Relaxed structures: MgCoIrSn

Biaxial strain was applied to MgCoIrSn in the (110) plane. Positive strain is tensile. The atoms and the rest of the lattice relaxed, so that the only stress is the imposed one.

MgCoIrSn (F-43m), spin-polarized, relaxed in PBEsol (VASP):
{"group": "F-43m", "cell": {"a": 6.186}, "sites": [["Co", "4c", 0.25, 0.25, 0.25], ["Ir", "4d", 0.25, 0.25, 0.75], ["Mg", "4a", 0, 0, 0], ["Sn", "4b", 0, 0, 0.5]]}

MgCoIrSn (F-43m), -3% biaxial strain in the (110) plane, spin-polarized, relaxed in PBEsol (VASP):
{"group": "Imm2", "cell": {"a": 4.243, "b": 4.482, "c": 6.0}, "sites": [["Co", "2b", 0, 0.5, 0.7491], ["Ir", "2b", 0, 0.5, 0.2518], ["Mg", "2a", 0, 0, 0.0028], ["Sn", "2a", 0, 0, 0.4963]]}

MgCoIrSn (F-43m), -1.5% biaxial strain in the (110) plane, spin-polarized, relaxed in PBEsol (VASP):
{"group": "Imm2", "cell": {"a": 4.308, "b": 4.429, "c": 6.093}, "sites": [["Co", "2b", 0, 0.5, 0.7497], ["Ir", "2b", 0, 0.5, 0.2508], ["Mg", "2a", 0, 0, 0.0014], ["Sn", "2a", 0, 0, 0.4981]]}

MgCoIrSn (F-43m), +1.5% biaxial strain in the (110) plane, spin-polarized, relaxed in PBEsol (VASP) (doubtful: the differences between the cells may be largely numerical noise or rounding):
{"group": "Imm2", "cell": {"a": 4.319, "b": 4.44, "c": 6.279}, "sites": [["Co", "2b", 0, 0.5, 0.75], ["Ir", "2b", 0, 0.5, 0.2506], ["Mg", "2a", 0, 0, 0.0014], ["Sn", "2a", 0, 0, 0.4981]]}

MgCoIrSn (F-43m), +3% biaxial strain in the (110) plane, spin-polarized, relaxed in PBEsol (VASP):
{"group": "Imm2", "cell": {"a": 4.266, "b": 4.505, "c": 6.371}, "sites": [["Co", "2b", 0, 0.5, 0.7502], ["Ir", "2b", 0, 0.5, 0.2508], ["Mg", "2a", 0, 0, 0.0028], ["Sn", "2a", 0, 0, 0.4962]]}

MgCoIrSn (F-43m), +3% biaxial strain in the (110) plane, other dimensions held, spin-polarized, relaxed in PBEsol (VASP) (doubtful: the differences between the cells may be largely numerical noise or rounding):
{"group": "Imm2", "cell": {"a": 4.374, "b": 4.505, "c": 6.371}, "sites": [["Co", "2b", 0, 0.5, 0.7505], ["Ir", "2b", 0, 0.5, 0.2502], ["Mg", "2a", 0, 0, 0.0013], ["Sn", "2a", 0, 0, 0.498]]}
